Relaxed structures: Cs2SnBr3I3

In Cs2SnBr3I3, a fraction x of the Cs atoms was replaced by Rb. Every composition used one cell of 9 atoms with 2 of these sites, and the atoms and the lattice relaxed.

Rb2SnBr3I3 (Fmm2), unstable to distortion according to a learned potential, relaxed in PBEsol (VASP):
{"group": "Fmm2", "cell": {"a": 10.885, "b": 11.228, "c": 11.201}, "sites": [["Br", "4a", 0, 0, 0.7616], ["Br", "8d", 0.2419, 0, 0.996], ["I", "4a", 0, 0, 0.251], ["I", "8c", 0, 0.2466, 0.4988], ["Rb", "8b", 0.25, 0.25, 0.2506], ["Sn", "4a", 0, 0, 0.9966]]}
